Relaxed structures: SnGeSe2

Biaxial strain was applied to SnGeSe2 in the (11-20) plane. Positive strain is tensile. Indices refer to the conventional cell of the ordered crystal (R-3m). On the cubic axes of the simpler crystal in which Ge and Sn aren't told apart, (11-20) is of the type {110}. The atoms and the rest of the lattice relaxed, so that the only stress is the imposed one.

SnGeSe2 (R-3m), -3% biaxial strain in the (11-20) plane, relaxed in PBE (GPAW):
{"group": "C2/m", "cell": {"a": 6.945, "b": 4.218, "c": 6.972, "beta": 109.39}, "sites": [["Ge", "2d", 0, 0.5, 0.5], ["Se", "4i", 0.2443, 0, 0.7322], ["Sn", "2a", 0, 0, 0]]}

SnGeSe2 (R-3m), -1.5% biaxial strain in the (11-20) plane, relaxed in PBE (GPAW):
{"group": "C2/m", "cell": {"a": 7.053, "b": 4.174, "c": 7.08, "beta": 109.39}, "sites": [["Ge", "2d", 0, 0.5, 0.5], ["Se", "4i", 0.2442, 0, 0.7322], ["Sn", "2a", 0, 0, 0]]}

SnGeSe2 (R-3m), +1.5% biaxial strain in the (11-20) plane, relaxed in PBE (GPAW):
{"group": "C2/m", "cell": {"a": 7.267, "b": 4.096, "c": 7.295, "beta": 109.39}, "sites": [["Ge", "2d", 0, 0.5, 0.5], ["Se", "4i", 0.2439, 0, 0.7323], ["Sn", "2a", 0, 0, 0]]}

SnGeSe2 (R-3m), +3% biaxial strain in the (11-20) plane, relaxed in PBE (GPAW):
{"group": "C2/m", "cell": {"a": 7.375, "b": 4.059, "c": 7.403, "beta": 109.39}, "sites": [["Ge", "2d", 0, 0.5, 0.5], ["Se", "4i", 0.2437, 0, 0.7323], ["Sn", "2a", 0, 0, 0]]}

SnGeSe2 (R-3m), +3% biaxial strain in the (11-20) plane, other dimensions held, relaxed in PBE (GPAW):
{"group": "C2/m", "cell": {"a": 7.375, "b": 4.134, "c": 7.403, "beta": 109.39}, "sites": [["Ge", "2d", 0, 0.5, 0.5], ["Se", "4i", 0.2439, 0, 0.7325], ["Sn", "2a", 0, 0, 0]]}
